Relaxed structures from a DFT study of Ga on Ta's site in LiTaO3 (R3c)

They can include metastable forms and reference structures, such as a clean host or a free molecule. Learned potentials proposed many of the starting structures, and made any amorphous part.

A periodic cell (GaLi38O114Ta37, charge +1, atomic moments summing to 0.8 μB), relaxed in r2SCAN:
190
Lattice="7.706 10.3812 4.6005 12.8434 -1.483 -4.6005 -5.1374 11.8642 -4.6005" pbc="T T T"
O 8.325 9.059 -7.559
O 5.99 10.488 -7.578
O 8.621 11.809 -7.603
Li 5.046 8.872 -7.003
Li 10.25 8.871 -7.003
Li 7.696 13.419 -6.863
Ga 7.539 10.695 -6.615
Ta 10.284 5.924 -6.178
Ta 2.581 10.384 -6.187
Ta 10.292 14.833 -6.182
O 4.307 10.145 -5.256
O 7.055 11.982 -5.298
O 12.2 3.014 -5.215
O 9.277 4.603 -5.224
O 6.823 5.738 -5.218
O 11.945 5.722 -5.223
O 9.667 7.447 -5.168
O 4.632 7.547 -5.23
O 1.609 9.062 -5.196
O 11.733 9.113 -5.216
O -0.905 10.17 -5.226
O 1.947 11.896 -5.211
O 12.19 11.937 -5.222
O 4.135 13.499 -5.205
O 9.307 13.52 -5.213
O 11.94 14.649 -5.213
O 6.789 14.65 -5.236
O 9.651 16.371 -5.22
O 11.857 17.961 -5.208
O 7.743 9.404 -5.113
O 8.966 9.979 -5.018
Li 10.276 2.966 -4.57
Li 2.532 7.366 -4.603
Li 12.868 7.402 -4.574
Li 5.187 11.848 -4.619
Li 0.021 11.851 -4.583
Li 12.881 16.343 -4.572
Li 7.725 16.275 -4.545
Li 7.806 7.315 -4.44
Li 10.343 12.019 -4.44
Ta 7.669 13.263 -3.957
Ta 10.23 0.03 -3.916
Ta 7.712 4.428 -3.873
Ta 12.819 4.442 -3.851
Ta 0.001 8.871 -3.894
Ta -2.556 13.385 -3.905
Ta 2.574 13.351 -3.865
Ta 12.861 13.368 -3.89
Ta 10.281 17.771 -3.867
Ta 15.438 17.882 -3.852
Ta 10.363 8.771 -3.771
Ta 4.972 8.913 -3.788
O 6.18 7.648 -2.992
O 5.806 10.421 -2.967
O 10.907 10.417 -2.959
O 8.731 12.008 -2.952
O 8.595 -0.189 -2.933
O 5.778 1.528 -2.933
O 10.905 1.529 -2.933
O 3.581 3.135 -2.936
O 8.706 3.111 -2.918
O 13.848 3.134 -2.905
O 6.061 4.244 -2.924
O 11.176 4.24 -2.918
O 3.216 6.022 -2.949
O 8.34 5.974 -2.918
O 13.506 5.958 -2.898
O 11.297 7.452 -2.865
O 1.004 7.562 -2.907
O -1.643 8.681 -2.924
O 13.739 8.665 -2.931
O 3.412 8.754 -2.872
O 0.596 10.426 -2.907
O 16.033 10.428 -2.936
O -1.625 12.037 -2.899
O 3.549 12.007 -2.909
O 13.841 12.027 -2.93
O 0.901 13.132 -2.924
O 6.044 13.117 -2.934
O 11.207 13.139 -2.929
O 16.324 13.139 -2.932
O -1.891 14.908 -2.942
O 3.205 14.874 -2.914
O 8.315 14.865 -2.947
O 13.513 14.898 -2.913
O 1.008 16.489 -2.921
O 6.119 16.461 -2.898
O 11.299 16.49 -2.888
O 16.425 16.535 -2.892
O 3.486 17.593 -2.912
O 8.63 17.58 -2.927
O 13.781 17.628 -2.911
O 10.905 19.33 -2.925
O 8.7 8.654 -2.828
Li 7.692 1.483 -2.253
Li -0.023 5.919 -2.269
Li 5.145 5.944 -2.281
Li 15.43 5.918 -2.262
Li 7.717 10.366 -2.265
Li 12.848 10.374 -2.268
Li 0.019 14.847 -2.276
Li 5.131 14.815 -2.269
Li 10.255 14.824 -2.291
Li 15.447 14.848 -2.274
Li 7.71 19.254 -2.258
Li 10.249 5.87 -2.201
Li 2.489 10.429 -2.202
Ta -0.001 2.973 -1.583
Ta 5.141 2.975 -1.583
Ta 10.269 2.953 -1.562
Ta 7.71 7.415 -1.553
Ta 17.97 7.421 -1.586
Ta -0.033 11.884 -1.599
Ta 5.133 11.866 -1.589
Ta 10.27 11.863 -1.576
Ta 15.39 11.873 -1.596
Ta 2.569 16.349 -1.562
Ta 7.713 16.253 -1.614
Ta 12.896 16.309 -1.582
Ta 5.155 20.772 -1.587
Ta 2.521 7.361 -1.531
Ta 12.894 7.381 -1.529
O 1.671 2.781 -0.665
O 17.311 8.963 -0.66
O 17.05 11.676 -0.65
O 1.649 20.56 -0.651
O 1.945 0.07 -0.646
O 4.152 1.639 -0.628
O 6.786 2.746 -0.624
O 4.487 4.496 -0.625
O 9.628 4.498 -0.623
O 1.568 6.044 -0.596
O 6.682 6.081 -0.646
O 11.868 6.075 -0.577
O 4.213 7.213 -0.646
O 9.348 7.192 -0.597
O 14.536 7.216 -0.61
O 1.905 8.92 -0.609
O 7.047 8.938 -0.613
O 12.21 8.922 -0.619
O 4.113 10.539 -0.63
O 9.27 10.54 -0.626
O 14.411 10.534 -0.628
O 19.542 10.55 -0.63
O 1.597 11.629 -0.622
O 6.781 11.644 -0.639
O 11.926 11.632 -0.643
O 4.492 13.385 -0.624
O 9.65 13.394 -0.622
O 14.756 13.398 -0.625
O 1.566 14.997 -0.622
O 6.698 14.976 -0.614
O 11.867 15.037 -0.602
O 4.218 16.108 -0.616
O 9.367 16.081 -0.646
O 7.098 17.834 -0.63
O 1.944 17.864 -0.604
O 4.149 19.47 -0.6
Li 7.701 4.442 0.041
Li 5.123 8.899 0.047
Li 10.279 8.893 0.046
Li 15.421 8.898 0.042
Li 2.558 13.335 0.017
Li 7.704 13.338 0.027
Li 12.832 13.344 0.036
Li 5.15 17.803 0.023
Li 2.577 4.436 0.054
Ta 5.137 5.936 0.717
Ta 10.28 5.924 0.74
Ta 2.557 10.373 0.723
Ta 7.7 10.381 0.721
Ta 12.856 10.376 0.718
Ta 5.132 14.829 0.718
Ta 10.275 14.842 0.72
O 3.489 5.739 1.671
O 5.773 7.474 1.661
O 10.92 7.46 1.686
O 3.562 9.049 1.671
O 8.709 9.066 1.683
O 13.854 9.054 1.702
O 6.053 10.183 1.673
O 11.201 10.171 1.663
O 8.343 11.918 1.668
O 6.14 13.512 1.677
O 8.63 14.64 1.67
O 5.772 16.36 1.684
Li 5.125 11.867 2.309
Li 10.274 11.869 2.315
Li 7.694 7.428 2.352
Li 7.727 10.375 4.453

A periodic cell (GaLi38O114Ta37, charge +3, atomic moments summing to 0.9 μB), relaxed in r2SCAN:
190
Lattice="7.706 10.3812 4.6005 12.8434 -1.483 -4.6005 -5.1374 11.8642 -4.6005" pbc="T T T"
O 8.618 11.693 -7.698
O 8.156 8.933 -7.358
Li 4.905 8.662 -6.818
Li 10.257 8.958 -6.728
O 7.153 9.461 -6.541
Ta 10.275 5.961 -6.197
Ta 2.59 10.342 -6.221
Ta 10.204 14.768 -6.227
Ga 8.535 11.563 -5.905
O 6.977 8.796 -5.405
O 4.34 10.085 -5.339
O 9.309 13.281 -5.271
O 12.21 2.943 -5.157
O 9.252 4.643 -5.228
O 6.79 5.707 -5.221
O 11.923 5.685 -5.226
O 4.537 7.469 -5.225
O 9.67 7.487 -5.225
O 11.89 9.034 -5.201
O 1.618 9.059 -5.197
O -0.897 10.153 -5.233
O 9.557 10.271 -5.165
O 1.984 11.886 -5.233
O 12.23 11.903 -5.22
O 4.166 13.484 -5.213
O 11.885 14.595 -5.229
O 9.613 16.265 -5.199
O 11.825 17.942 -5.227
O 11.877 0.175 -5.088
O 6.999 11.964 -5.06
O 6.8 14.687 -5.128
Li 5.161 11.785 -4.687
Li 10.296 3.14 -4.567
Li 2.549 7.369 -4.593
Li 0.059 11.814 -4.582
Li 12.722 16.285 -4.59
Li 7.849 7.236 -4.499
Li 12.815 7.411 -4.542
Li 7.7 16.319 -4.518
Li 10.507 11.818 -4.3
Ta 10.1 0.253 -4.14
Ta -2.465 13.318 -3.968
Ta 15.308 17.596 -4.023
Ta 7.728 4.405 -3.868
Ta 12.828 4.474 -3.874
Ta 0.01 8.89 -3.878
Ta 10.265 8.952 -3.878
Ta 2.576 13.288 -3.9
Ta 12.802 13.4 -3.93
Ta 10.234 17.746 -3.898
Ta 5.027 8.9 -3.827
Ta 7.619 13.355 -3.798
Li 12.788 1.485 -3.415
O 6.158 7.614 -2.989
O 5.779 10.426 -2.959
O 10.887 19.3 -2.955
O 8.712 -0.228 -2.92
O 5.812 1.533 -2.911
O 10.927 1.476 -2.905
O 3.579 3.133 -2.901
O 8.731 3.109 -2.922
O 13.84 3.091 -2.942
O 6.062 4.246 -2.912
O 11.196 4.216 -2.918
O 3.222 6.007 -2.914
O 8.34 5.973 -2.931
O 13.494 5.966 -2.914
O 1.011 7.577 -2.896
O 11.288 7.589 -2.914
O -1.643 8.697 -2.919
O 3.465 8.737 -2.876
O 8.622 8.695 -2.934
O 13.759 8.689 -2.89
O 0.651 10.433 -2.934
O 16.042 10.431 -2.904
O -1.572 12.008 -2.912
O 3.571 11.987 -2.91
O 13.79 11.997 -2.939
O 0.938 13.122 -2.935
O 11.217 13.128 -2.899
O 16.298 13.147 -2.939
O -1.915 14.85 -2.945
O 3.247 14.836 -2.912
O 8.39 14.9 -2.9
O 13.503 14.874 -2.927
O 1.007 16.448 -2.943
O 6.131 16.467 -2.895
O 11.283 16.469 -2.919
O 16.409 16.482 -2.925
O 3.471 17.576 -2.918
O 8.608 17.585 -2.919
O 13.738 17.579 -2.926
O 10.942 10.429 -2.843
O 8.719 12.066 -2.846
O 6.039 13.193 -2.814
Li -0.018 5.94 -2.282
Li 10.264 5.929 -2.268
Li 15.413 5.936 -2.251
Li 5.153 5.952 -2.276
Li 7.695 10.389 -2.324
Li -0.011 14.797 -2.292
Li 10.27 14.827 -2.25
Li 7.697 19.261 -2.276
Li 7.735 1.476 -2.233
Li 12.798 10.337 -2.244
Li 2.521 10.402 -2.208
Li 5.16 14.841 -2.218
Li 15.432 14.837 -2.223
Ta 15.25 11.897 -1.693
Ta 2.593 16.207 -1.665
Ta 0.011 2.958 -1.641
Ta 5.18 2.986 -1.593
Ta 7.708 7.409 -1.587
Ta 12.807 7.41 -1.575
Ta 17.989 7.394 -1.561
Ta 0.007 11.838 -1.569
Ta 5.119 11.834 -1.565
Ta 7.716 16.291 -1.569
Ta 12.864 16.267 -1.568
Ta 5.165 20.735 -1.591
Ta 10.342 2.925 -1.542
Ta 2.535 7.378 -1.536
Ta 10.265 11.863 -1.524
O 1.954 0.042 -0.658
O 4.179 1.614 -0.65
O 17.025 11.843 -0.663
O 6.808 2.745 -0.615
O 1.638 2.751 -0.643
O 4.493 4.482 -0.607
O 9.628 4.466 -0.62
O 1.563 6.054 -0.606
O 6.67 6.106 -0.642
O 11.818 6.081 -0.61
O 14.48 7.148 -0.639
O 4.198 7.204 -0.59
O 9.334 7.193 -0.621
O 1.921 8.927 -0.585
O 7.051 8.934 -0.62
O 12.226 8.939 -0.591
O 4.141 10.523 -0.575
O 9.287 10.523 -0.582
O 14.44 10.54 -0.61
O 1.668 11.637 -0.626
O 6.767 11.626 -0.605
O 11.937 11.663 -0.578
O 4.486 13.355 -0.581
O 9.636 13.396 -0.567
O 14.738 13.403 -0.633
O 1.562 14.975 -0.631
O 6.686 14.989 -0.604
O 11.837 14.988 -0.599
O 4.203 16.102 -0.623
O 9.357 16.1 -0.596
O 1.849 17.782 -0.648
O 7.088 17.843 -0.611
O 1.652 20.567 -0.561
O 17.412 8.936 -0.512
O 4.112 19.49 -0.527
Li 0.113 0.032 -0.029
Li 2.575 4.421 0.005
Li 7.7 4.454 -0.046
Li 15.391 8.823 0.017
Li 10.293 8.869 0.032
Li 2.569 13.325 -0.046
Li 7.688 13.326 -0.015
Li 5.169 17.807 0.034
Li 5.134 8.875 0.053
Li 12.826 13.347 0.057
Ta 5.12 5.914 0.728
Ta 10.268 5.888 0.713
Ta 7.71 10.335 0.712
Ta 2.542 10.363 0.746
Ta 12.861 10.395 0.729
Ta 5.118 14.843 0.724
Ta 10.283 14.836 0.744
O 3.481 5.676 1.709
O 5.775 7.441 1.715
O 10.892 7.434 1.694
O 8.709 9.033 1.692
O 3.58 9.083 1.734
O 13.894 9.065 1.689
O 6.062 10.145 1.694
O 11.221 10.147 1.692
O 8.326 11.89 1.683
O 6.121 13.499 1.686
O 8.618 14.635 1.704
O 5.77 16.358 1.687
Li 5.122 11.84 1.838
Li 7.711 7.398 2.192
Li 10.282 11.846 2.275

A periodic cell (GaLi16O48Ta15, charge +4), relaxed in HSE06:
80
Lattice="5.1374 -8.8982 0 -5.1374 -8.8982 0 -5.1374 -2.9661 -9.201" pbc="T T T"
Li -5.114 -11.968 -9.18
Li -7.704 -16.099 -9.124
Ta -2.804 -10.064 -8.736
Ta -5.305 -6.187 -8.689
Ta -7.642 -10.415 -8.567
Ta -5.175 -14.835 -8.493
Li -5.238 -17.778 -7.997
O -4.258 -19.489 -7.704
O -4.566 -13.28 -7.552
O -4.163 -16.148 -7.516
O -1.695 -15.092 -7.481
O -6.803 -15.031 -7.502
O -6.697 -11.668 -7.486
O -4.161 -10.565 -7.503
O -7.099 -8.882 -7.542
O -1.978 -8.844 -7.513
O -4.189 -7.138 -7.484
O -4.753 -4.395 -7.085
Li -2.886 -13.638 -6.859
Li -5.134 -8.884 -6.793
Li -2.46 -4.421 -6.713
O -0.69 -13.159 -6.45
Ta -2.586 -16.397 -6.209
Ta -5.116 -11.864 -6.208
Ta -2.53 -7.389 -6.16
Ga 0.875 -10.603 -5.915
O -3.363 -12.185 -5.34
O -3.554 -17.841 -5.246
O -3.156 -14.822 -5.213
O -0.623 -13.263 -5.213
O -6.087 -13.138 -5.179
O -5.695 -10.351 -5.195
O -3.581 -8.677 -5.206
O -6.128 -7.685 -5.185
O -3.164 -5.822 -5.214
O -3.316 -3.042 -5.158
O -0.955 -7.583 -5.123
O -0.685 -10.322 -5.044
Li -5.162 -14.833 -4.828
Li -2.567 -10.433 -4.805
Li -4.965 -6.181 -4.501
Li -7.445 -10.375 -4.282
Ta -5.098 -8.939 -3.88
Ta -2.628 -4.333 -3.911
Ta -2.732 -13.337 -3.819
Ta -0.144 -8.921 -3.827
O -1.573 -14.623 -2.992
O 0.699 -7.311 -2.956
O -1.59 -18.053 -2.874
O -4.309 -13.48 -2.909
O 0.909 -13.514 -2.905
O -1.972 -11.856 -2.915
O -4.125 -10.25 -2.915
O -4.544 -7.356 -2.926
O -1.633 -5.77 -2.921
Li -2.502 -16.355 -2.822
O 0.996 -10.082 -2.775
O -1.696 -9.063 -2.825
O -1.942 -2.896 -2.815
Li -5.197 -11.8 -2.44
Li -0.011 -11.793 -2.306
Li -2.706 -7.423 -2.332
Ta -0.147 -6.048 -1.796
Ta -0.028 -14.802 -1.646
Ta -2.606 -10.413 -1.572
Ta 2.548 -10.343 -1.5
O -0.974 -7.305 -0.652
O -3.544 -6.175 -0.651
O -0.643 -13.342 -0.557
O -3.68 -11.651 -0.55
O 1.548 -11.667 -0.576
O -0.971 -10.65 -0.628
O -3.212 -8.875 -0.619
O 1.52 -5.883 -0.624
O -0.8 -4.484 -0.649
O -1.04 -16.049 -0.522
O 1.994 -8.798 -0.478
O -0.96 -1.637 -0.43
Li -5.104 -8.779 -0.152
Li 2.381 -13.389 -0.031

A periodic cell (GaLi16O48Ta15, charge +3, net moment 1 μB), relaxed in HSE06:
80
Lattice="5.1374 -8.8982 0 -5.1374 -8.8982 0 -5.1374 -2.9661 -9.201" pbc="T T T"
Li -5.111 -11.952 -9.186
Li -7.709 -16.107 -9.126
Ta -2.787 -10.078 -8.729
Ta -7.646 -10.398 -8.558
Ta -5.275 -6.147 -8.567
Ta -5.164 -14.837 -8.498
Li -5.226 -17.767 -8.022
O -4.254 -19.428 -7.693
O -4.164 -16.162 -7.525
O -6.799 -15.053 -7.515
O -1.707 -15.111 -7.473
O -4.541 -13.295 -7.545
O -6.7 -11.676 -7.498
O -4.164 -10.58 -7.512
O -7.089 -8.884 -7.534
O -1.941 -8.878 -7.493
O -4.155 -7.225 -7.484
O -4.751 -4.43 -7.281
Li -2.825 -13.62 -6.814
Li -5.134 -8.905 -6.795
Li -2.596 -4.414 -6.779
O -0.585 -12.821 -6.501
Ta -2.613 -16.408 -6.193
Ta -5.129 -11.884 -6.209
Ta -2.514 -7.403 -6.155
Ga 0.801 -10.638 -5.911
O -0.767 -13.471 -5.397
O -3.378 -12.181 -5.336
O -3.577 -17.854 -5.248
O -3.195 -14.852 -5.194
O -6.097 -13.149 -5.186
O -5.685 -10.36 -5.197
O -3.57 -8.688 -5.194
O -6.14 -7.716 -5.19
O -3.153 -5.834 -5.226
O -3.322 -3.029 -5.159
O -0.945 -7.573 -5.113
O -0.718 -10.303 -5.007
Li -5.169 -14.827 -4.758
Li -2.58 -10.437 -4.771
Li -5 -6.163 -4.64
Li -7.458 -10.378 -4.308
Ta -5.1 -8.941 -3.878
Ta -2.64 -4.332 -3.932
Ta -2.71 -13.332 -3.831
Ta -0.144 -8.904 -3.802
O -1.583 -14.632 -2.979
O -1.603 -18.048 -2.887
O -4.286 -13.469 -2.911
O 0.896 -13.509 -2.93
O -1.97 -11.849 -2.911
O -4.131 -10.249 -2.896
O -4.538 -7.351 -2.95
O 0.681 -7.294 -2.928
O -1.627 -5.744 -2.913
Li -2.525 -16.346 -2.786
O 0.991 -10.079 -2.773
O -1.696 -9.048 -2.799
O -1.946 -2.901 -2.832
Li -0.013 -11.789 -2.321
Li -2.697 -7.403 -2.32
Li -0.068 -2.902 -2.315
Ta -0.155 -5.987 -1.761
Ta -0.023 -14.816 -1.664
Ta -2.612 -10.408 -1.556
Ta 2.565 -10.362 -1.507
O -3.529 -6.164 -0.668
O -0.638 -13.354 -0.563
O 1.544 -11.678 -0.586
O -0.965 -10.644 -0.622
O -3.214 -8.867 -0.604
O -0.973 -7.277 -0.64
O 1.555 -5.9 -0.629
O -0.747 -4.445 -0.621
O -1.018 -16.066 -0.526
O -3.653 -11.63 -0.509
O 2.01 -8.812 -0.478
O -0.955 -1.671 -0.485
Li 2.434 -13.374 -0.029
Li -5.08 -8.839 -0.021

A periodic cell (GaLi16O48Ta15, charge +2), relaxed in HSE06:
80
Lattice="5.1374 -8.8982 0 -5.1374 -8.8982 0 -5.1374 -2.9661 -9.201" pbc="T T T"
Li -2.665 -16.349 -9.179
Li -5.145 -11.904 -9.129
Li -2.544 -7.392 -9.134
Ta -5.189 -6.115 -8.554
Ta -5.152 -14.823 -8.495
Ta -2.6 -10.372 -8.508
Ta -7.729 -10.354 -8.433
O -1.593 -11.739 -7.59
O -4.242 -19.273 -7.526
O -4.064 -16.047 -7.494
O -6.756 -15.106 -7.508
O -4.558 -13.276 -7.521
O -4.208 -10.606 -7.498
O -1.897 -8.908 -7.505
O -7.068 -8.803 -7.507
O -4.131 -7.315 -7.51
O -1.562 -14.954 -7.413
O -6.727 -11.641 -7.444
O -4.318 -4.494 -7.418
Li -2.641 -13.337 -7.035
Li -5.11 -17.543 -6.924
Li -7.538 -13.379 -6.894
Li -5.149 -8.927 -6.843
Ga -0.23 -11.276 -6.445
Ta -5.136 -11.853 -6.169
Ta -2.576 -7.48 -6.177
Ta -2.532 -16.295 -6.143
O 0.343 -13.17 -6.073
O -3.765 -3.472 -5.442
O -3.576 -17.56 -5.182
O -3.104 -14.708 -5.173
O -6.177 -13.162 -5.211
O -3.449 -12.123 -5.21
O -5.756 -10.345 -5.187
O -3.561 -8.772 -5.188
O -6.043 -7.64 -5.185
O -0.911 -7.641 -5.232
O -3.141 -5.979 -5.162
O -0.76 -10.321 -5.047
Li -5.154 -14.884 -4.757
Li -2.61 -10.422 -4.503
Li -5.027 -6.088 -4.469
Li -2.503 -19.096 -4.433
Ta -5.117 -8.914 -3.857
Ta -0.066 -8.928 -3.881
Ta -2.557 -4.551 -3.848
Ta -2.797 -13.336 -3.73
O -1.574 -14.581 -2.969
O 0.891 -13.577 -2.967
O -2.036 -2.914 -3.013
O -1.624 -18.036 -2.905
O -1.971 -11.829 -2.904
O -4.131 -10.218 -2.871
O 1.006 -10.18 -2.914
O -4.522 -7.368 -2.913
O 0.624 -7.323 -2.905
O -4.346 -13.475 -2.804
O -1.646 -9.069 -2.82
O -1.611 -5.791 -2.842
Li -0.018 -11.86 -2.362
Li -2.531 -16.331 -2.337
Li -0.122 -2.866 -2.291
Li -2.641 -7.432 -2.218
Ta -0.017 -14.82 -1.577
Ta 2.534 -10.389 -1.572
Ta -0.018 -6.071 -1.555
Ta -2.585 -10.353 -1.53
O -1.056 -16.133 -0.676
O -0.632 -13.307 -0.599
O 1.551 -11.708 -0.622
O -0.947 -10.589 -0.589
O 1.917 -8.869 -0.613
O -1.015 -7.292 -0.558
O -3.509 -6.151 -0.638
O 1.616 -6.121 -0.594
O -0.704 -4.478 -0.553
O -0.947 -1.766 -0.627
O -3.589 -11.656 -0.518
O -3.233 -8.853 -0.546
Li 5.059 -8.919 -0.092

A periodic cell (GaLi16O48Ta15, charge +1, net moment 1 μB), relaxed in HSE06:
80
Lattice="5.1374 -8.8982 0 -5.1374 -8.8982 0 -5.1374 -2.9661 -9.201" pbc="T T T"
Li -5.131 -11.932 -9.172
Li -7.665 -7.397 -9.194
Li -2.586 -7.4 -9.144
Ta -5.154 -14.854 -8.48
Ta -7.717 -10.376 -8.453
Ta -2.621 -10.375 -8.492
Ta -5.121 -5.872 -8.483
O -4.234 -19.348 -7.566
O -4.558 -4.304 -7.607
O -4.112 -16.084 -7.473
O -6.794 -15.053 -7.527
O -1.628 -15.015 -7.537
O -4.578 -13.279 -7.524
O -1.742 -11.765 -7.537
O -4.26 -10.594 -7.519
O -1.966 -8.872 -7.515
O -7.048 -8.833 -7.513
O -4.127 -7.193 -7.5
O -6.789 -11.694 -7.42
Li -7.768 -13.392 -7.03
Li -2.696 -13.396 -7.02
Li -5.144 -17.702 -6.858
Li -5.121 -8.876 -6.882
Ga -0.187 -11.56 -6.607
Ta -2.494 -16.306 -6.196
Ta -5.167 -11.862 -6.175
Ta -2.58 -7.419 -6.179
O -0.622 -10.252 -5.282
O -3.533 -17.533 -5.189
O -3.004 -14.665 -5.245
O -6.194 -13.145 -5.169
O -3.485 -12.111 -5.218
O -5.77 -10.331 -5.205
O -3.564 -8.734 -5.208
O -6.017 -7.621 -5.214
O -0.923 -7.595 -5.245
O -3.172 -5.889 -5.18
O 0.038 -12.853 -5.111
O 1.226 -12.301 -5.03
Li -2.507 -10.408 -4.649
Li 0.029 -6.04 -4.584
Li -2.497 -19.088 -4.442
Li -5.045 -6.042 -4.428
Ta -0.041 -8.953 -3.959
Ta -5.114 -8.923 -3.869
Ta -2.743 -13.343 -3.774
Ta -2.494 -4.583 -3.767
O -1.54 -14.588 -2.951
O -1.915 -11.821 -2.975
O 1.018 -10.215 -2.961
O -1.991 -2.932 -2.97
O -1.639 -18.025 -2.936
O -4.309 -13.535 -2.885
O -4.137 -10.225 -2.895
O -1.642 -9.122 -2.925
O -4.523 -7.382 -2.898
O 0.607 -7.341 -2.945
O 0.986 -13.616 -2.827
O -1.583 -5.881 -2.827
Li -2.591 -16.335 -2.355
Li 0.01 -11.89 -2.295
Li -2.612 -7.501 -2.231
Li -0.078 -2.937 -2.193
Ta -2.547 -10.385 -1.598
Ta 2.522 -10.381 -1.59
Ta -0.004 -14.849 -1.537
Ta -0.013 -6.031 -1.508
O -0.945 -1.739 -0.689
O -1.022 -16.171 -0.613
O -0.643 -13.324 -0.583
O -3.562 -11.687 -0.623
O 1.55 -11.691 -0.611
O -0.923 -10.619 -0.632
O -3.162 -8.853 -0.624
O 1.898 -8.852 -0.646
O -3.487 -6.16 -0.605
O 1.666 -6.135 -0.628
O -0.614 -4.446 -0.617
O -0.975 -7.311 -0.535
Li -5.125 -8.954 -0.185

A periodic cell (GaLi16O48Ta15, net moment 2 μB), relaxed in HSE06:
80
Lattice="5.1374 -8.8982 0 -5.1374 -8.8982 0 -5.1374 -2.9661 -9.201" pbc="T T T"
Li -5.151 -11.858 -9.194
Li -7.687 -7.405 -9.187
Li -2.562 -7.437 -9.187
Li -0.002 -11.866 -9.117
Ta -5.14 -14.831 -8.47
Ta -7.741 -10.378 -8.47
Ta -2.556 -10.414 -8.467
Ta -5.114 -5.904 -8.468
O -1.574 -11.712 -7.551
O -4.216 -19.469 -7.547
O -4.121 -16.12 -7.496
O -6.763 -15.059 -7.499
O -1.617 -15.034 -7.515
O -4.521 -13.299 -7.504
O -6.717 -11.678 -7.509
O -4.213 -10.597 -7.513
O -1.932 -8.87 -7.521
O -7.068 -8.84 -7.518
O -4.123 -7.252 -7.512
O -4.477 -4.408 -7.55
Li -5.121 -17.808 -6.905
Li -2.56 -13.332 -6.912
Li -5.137 -8.898 -6.882
Li -2.591 -4.456 -6.896
Ga 0.002 -11.864 -6.392
Ta -2.539 -16.322 -6.193
Ta -5.146 -11.842 -6.192
Ta -2.585 -7.441 -6.19
O -3.559 -17.596 -5.201
O -3.111 -14.737 -5.238
O -6.221 -13.126 -5.233
O -0.941 -13.128 -5.197
O -3.534 -12.083 -5.195
O -0.624 -10.417 -5.196
O -5.777 -10.322 -5.218
O -3.572 -8.745 -5.213
O -0.928 -7.724 -5.234
O -6.049 -7.621 -5.213
O -3.175 -5.913 -5.204
O -3.566 -3.152 -5.201
Li -2.563 -10.409 -4.582
Li 2.546 -10.373 -4.584
Li -5.11 -5.916 -4.596
Li 0.003 -5.939 -4.549
Ta -2.589 -13.335 -3.856
Ta -5.14 -8.899 -3.873
Ta 0.024 -8.886 -3.854
Ta -2.568 -4.476 -3.853
O -1.635 -18.012 -2.912
O -1.569 -14.639 -2.901
O -4.221 -13.563 -2.924
O 0.931 -13.555 -2.912
O -1.93 -11.816 -2.914
O -4.13 -10.203 -2.907
O 1.006 -10.214 -2.91
O -1.618 -9.114 -2.906
O -4.504 -7.367 -2.916
O 0.643 -7.357 -2.926
O -1.553 -5.776 -2.923
O -1.942 -2.932 -2.911
Li 0.001 -11.867 -2.254
Li -2.556 -7.416 -2.266
Li 2.563 -7.407 -2.26
Li -0.004 -2.975 -2.264
Ta -0.005 -14.838 -1.577
Ta -2.566 -10.378 -1.577
Ta 2.575 -10.389 -1.575
Ta 0.001 -5.933 -1.539
O -1.007 -16.137 -0.619
O -0.617 -13.302 -0.611
O -3.565 -11.701 -0.623
O 1.565 -11.684 -0.606
O -0.935 -10.6 -0.605
O 1.933 -8.854 -0.628
O -3.188 -8.85 -0.62
O -1.003 -7.244 -0.622
O -3.494 -6.136 -0.623
O 1.642 -6.149 -0.623
O -0.63 -4.405 -0.622
O -0.929 -1.707 -0.619

A periodic cell (GaLi16O48Ta15, charge -1, net moment 1 μB), relaxed in HSE06:
80
Lattice="5.1374 -8.8982 0 -5.1374 -8.8982 0 -5.1374 -2.9661 -9.201" pbc="T T T"
Li -5.133 -11.864 -9.187
Li -2.599 -7.46 -9.184
Li -0.006 -11.88 -9.062
Ta -5.159 -14.843 -8.479
Ta -7.732 -10.385 -8.469
Ta -2.55 -10.409 -8.461
Ta -5.111 -5.896 -8.472
O -4.197 -19.452 -7.535
O -4.137 -16.115 -7.49
O -6.781 -15.026 -7.513
O -1.629 -15.025 -7.53
O -4.517 -13.294 -7.531
O -6.708 -11.675 -7.495
O -1.568 -11.677 -7.486
O -4.206 -10.599 -7.51
O -7.062 -8.833 -7.528
O -1.945 -8.839 -7.537
O -4.13 -7.238 -7.512
O -4.521 -4.388 -7.537
Li -2.592 -13.326 -6.97
Li -5.12 -8.904 -6.902
Li -0.03 -8.951 -6.85
Li -2.655 -4.401 -6.838
Ga 0.069 -11.775 -6.279
Ta -2.538 -16.321 -6.204
Ta -5.137 -11.876 -6.183
Ta -2.572 -7.42 -6.184
O -3.084 -14.714 -5.255
O -3.536 -17.573 -5.195
O -6.122 -13.174 -5.206
O -0.881 -13.193 -5.154
O -3.481 -12.084 -5.223
O -5.759 -10.339 -5.216
O -0.584 -10.298 -5.212
O -3.558 -8.736 -5.211
O -6.044 -7.634 -5.226
O -0.932 -7.618 -5.233
O -3.196 -5.908 -5.209
O -3.493 -3.211 -5.211
Li -2.498 -10.411 -4.665
Li 2.534 -10.409 -4.596
Li -5.089 -5.986 -4.574
Li -0.033 -5.97 -4.517
Ta -0.031 -8.961 -3.936
Ta -5.142 -8.918 -3.879
Ta -2.624 -4.391 -3.93
Ta -2.632 -13.347 -3.838
O 0.599 -7.34 -2.958
O -1.633 -17.997 -2.914
O -1.594 -14.643 -2.89
O 0.905 -13.562 -2.913
O -4.234 -13.531 -2.916
O -1.911 -11.819 -2.941
O -4.142 -10.215 -2.903
O 1.008 -10.185 -2.895
O -1.65 -9.106 -2.912
O -4.516 -7.369 -2.923
O -1.585 -5.726 -2.911
O -1.948 -2.9 -2.919
Li 0.01 -11.862 -2.279
Li -2.562 -7.391 -2.3
Li 2.501 -7.415 -2.276
Li -0.042 -2.986 -2.224
Ta -0.006 -14.842 -1.58
Ta -2.566 -10.371 -1.592
Ta 2.568 -10.385 -1.584
Ta -0.04 -5.969 -1.591
O -0.997 -16.141 -0.605
O -0.63 -13.306 -0.607
O -3.556 -11.691 -0.623
O 1.562 -11.686 -0.612
O -0.933 -10.596 -0.621
O -3.192 -8.858 -0.61
O 1.945 -8.859 -0.608
O -1.018 -7.263 -0.619
O 1.616 -6.172 -0.633
O -3.502 -6.14 -0.62
O -0.611 -4.403 -0.629
O -0.93 -1.697 -0.625
Li -2.525 -4.44 -0.018
